Relaxed structures: AlPS2TeSe

In AlPS2TeSe, every Al atom was replaced by Sc, Ga or Tl. Each began in the structure of AlPS2TeSe, and the atoms and the lattice relaxed within its symmetry.

AlPS2TeSe (P1), relaxed in r2SCAN (our DFT code):
6
Lattice="6.0367 -0.048 -0.1512 -0.0866 5.8417 -0.002 2.7682 2.7933 4.5236" pbc="T T T"
Te 4.272 1.399 0.96
S 1.451 4.532 1.176
P 2.71 5.763 2.249
S 7.545 6.991 3.209
Se 4.116 4.471 3.394
Al 2.741 8.586 4.499

AlPS2TeSe (P1), relaxed in PBEsol (our DFT code):
6
Lattice="5.8439 -0.0644 -0.1397 -0.1007 5.6507 0.018 2.6814 2.7096 4.572" pbc="T T T"
Te 4.085 1.427 0.921
S 1.364 4.285 1.24
P 2.608 5.555 2.291
S 7.228 6.745 3.276
Se 4.102 4.364 3.46
Al 2.66 8.316 4.57

AlPS2TeSe (P1), relaxed in LDA (GPAW):
6
Lattice="5.653 -0.0781 -0.1284 -0.1125 5.459 0.0262 2.5972 2.6175 4.6534" pbc="T T T"
Te 3.938 1.426 0.932
S 1.293 4.073 1.278
P 2.511 5.35 2.34
S 6.933 6.506 3.347
Se 4.035 4.231 3.541
Al 2.572 8.028 4.662

AlPS2TeSe (P1), relaxed in SCAN+rVV10 (VASP):
6
Lattice="5.8854 -0.0629 -0.1332 -0.0997 5.7178 0.0026 2.7058 2.7306 4.5616" pbc="T T T"
Te 4.156 1.41 0.966
S 1.396 4.385 1.204
P 2.626 5.627 2.277
S 7.306 6.816 3.262
Se 4.072 4.389 3.431
Al 2.674 8.394 4.539

GaPS2TeSe (P1), relaxed in PBEsol (our DFT code):
6
Lattice="5.8089 -0.0726 -0.1482 -0.1082 5.5865 0.0313 2.657 2.6851 4.6471" pbc="T T T"
Ga -0.038 5.565 0.029
Te 4.047 1.431 0.93
S 1.338 4.215 1.3
P 2.585 5.486 2.337
S 7.167 6.651 3.318
Se 4.098 4.311 3.49

GaPS2TeSe (P1), relaxed in LDA (GPAW):
6
Lattice="5.6288 -0.078 -0.1333 -0.1124 5.4078 0.0346 2.5841 2.5994 4.7134" pbc="T T T"
Ga -0.042 5.389 0.036
Te 3.909 1.44 0.947
S 1.293 4.013 1.323
P 2.503 5.297 2.375
S 6.89 6.428 3.376
Se 4.043 4.191 3.559

GaPS2TeSe (P1), relaxed in SCAN+rVV10 (VASP):
6
Lattice="5.87 -0.0742 -0.1369 -0.1106 5.6902 0.0047 2.6916 2.7134 4.5971" pbc="T T T"
Te 4.134 1.416 0.983
S 1.387 4.341 1.231
P 2.607 5.589 2.298
S 7.26 6.747 3.273
Se 4.078 4.359 3.42
Ga 2.637 8.379 4.596

TlPS2TeSe (P1), relaxed in PBEsol (our DFT code):
6
Lattice="6.0887 -0.0449 -0.089 -0.0831 5.7155 0.0877 2.8486 2.8062 4.8223" pbc="T T T"
Tl -0.032 5.748 0.173
Te 3.995 1.602 0.943
S 1.665 4.245 1.454
P 2.778 5.636 2.472
Se 4.431 4.624 3.577
S 7.56 6.655 3.57

TlPS2TeSe (P1), relaxed in LDA (GPAW):
6
Lattice="5.9221 -0.0572 -0.0782 -0.0952 5.5473 0.0726 2.7777 2.7094 4.8285" pbc="T T T"
Tl -0.042 5.57 0.163
Te 3.892 1.593 0.951
S 1.606 4.061 1.431
P 2.698 5.455 2.465
Se 4.349 4.481 3.597
S 7.298 6.447 3.564

TlPS2TeSe (P1), relaxed in SCAN+rVV10 (VASP):
6
Lattice="6.0557 -0.0685 -0.1033 -0.106 5.7816 0.0461 2.8129 2.7948 4.8303" pbc="T T T"
Tl 6.096 -0.018 -0.031
Te 4.025 1.557 1.021
S 1.633 4.319 1.393
P 2.722 5.672 2.452
Se 4.343 4.62 3.53
S 7.49 6.68 3.506

GaPS2TeSe (P1), held on the lattice of AlPS2TeSe, relaxed in r2SCAN (our DFT code):
6
Lattice="6.0364 -0.048 -0.1513 -0.0865 5.8415 -0.0019 2.768 2.7934 4.5241" pbc="T T T"
Te 4.267 1.412 0.975
S 1.456 4.519 1.189
P 2.709 5.757 2.251
S 7.537 6.978 3.197
Se 4.135 4.465 3.362
Ga 2.729 8.611 4.515

GaPS2TeSe (P1), held on the lattice of AlPS2TeSe, relaxed in PBEsol (our DFT code):
6
Lattice="5.8443 -0.0648 -0.1394 -0.101 5.6508 0.0183 2.6816 2.7097 4.5719" pbc="T T T"
Te 4.082 1.439 0.931
S 1.369 4.278 1.253
P 2.61 5.551 2.292
S 7.224 6.73 3.269
Se 4.115 4.353 3.429
Ga 2.647 8.339 4.585

GaPS2TeSe (P1), held on the lattice of AlPS2TeSe, relaxed in LDA (GPAW):
6
Lattice="5.6532 -0.0773 -0.1282 -0.1118 5.4605 0.026 2.5978 2.6183 4.6518" pbc="T T T"
Ga -0.043 5.442 0.026
Te 3.934 1.442 0.945
S 1.31 4.061 1.288
P 2.515 5.348 2.339
S 6.922 6.486 3.333
Se 4.051 4.227 3.51

GaPS2TeSe (P1), held on the lattice of AlPS2TeSe, relaxed in SCAN+rVV10 (VASP):
6
Lattice="5.8877 -0.0624 -0.1323 -0.0992 5.7228 0.0014 2.7077 2.7323 4.5557" pbc="T T T"
Te 4.149 1.427 0.98
S 1.413 4.377 1.207
P 2.628 5.626 2.275
S 7.3 6.8 3.249
Se 4.093 4.387 3.393
Ga 2.659 8.43 4.551
